Relaxed structures: PtCu2Al3

In PtCu2Al3, every Pt atom was replaced by Co, Ag or Ir. Each began in the structure of PtCu2Al3, and the atoms and the lattice relaxed within its symmetry.

CoCu2Al3 (P-3m1), relaxed in PBEsol (VASP):
{"group": "P-3m1", "cell": {"a": 4.096, "c": 5.075}, "sites": [["Al", "1b", 0, 0, 0.5], ["Al", "2d", "1/3", "2/3", 0.8391], ["Co", "1a", 0, 0, 0], ["Cu", "2d", "1/3", "2/3", 0.3216]]}

AgCu2Al3 (P-3m1), unstable to distortion according to a learned potential, relaxed in PBEsol (VASP):
{"group": "P-3m1", "cell": {"a": 4.295, "c": 5.287}, "sites": [["Ag", "1a", 0, 0, 0], ["Al", "1b", 0, 0, 0.5], ["Al", "2d", "1/3", "2/3", 0.8067], ["Cu", "2d", "1/3", "2/3", 0.3217]]}

IrCu2Al3 (P-3m1), relaxed in PBEsol (VASP):
{"group": "P-3m1", "cell": {"a": 4.199, "c": 5.156}, "sites": [["Al", "1b", 0, 0, 0.5], ["Al", "2d", "1/3", "2/3", 0.828], ["Cu", "2d", "1/3", "2/3", 0.3227], ["Ir", "1a", 0, 0, 0]]}

CoCu2Al3 (P-3m1), held on the lattice of PtCu2Al3, relaxed in r2SCAN (VASP):
{"group": "P-3m1", "cell": {"a": 4.237, "c": 5.177}, "sites": [["Al", "1b", 0, 0, 0.5], ["Al", "2d", "1/3", "2/3", 0.8404], ["Co", "1a", 0, 0, 0], ["Cu", "2d", "1/3", "2/3", 0.3202]]}

CoCu2Al3 (P-3m1), held on the lattice of PtCu2Al3, relaxed in PBEsol (VASP):
{"group": "P-3m1", "cell": {"a": 4.236, "c": 5.17}, "sites": [["Al", "1b", 0, 0, 0.5], ["Al", "2d", "1/3", "2/3", 0.8401], ["Co", "1a", 0, 0, 0], ["Cu", "2d", "1/3", "2/3", 0.3205]]}
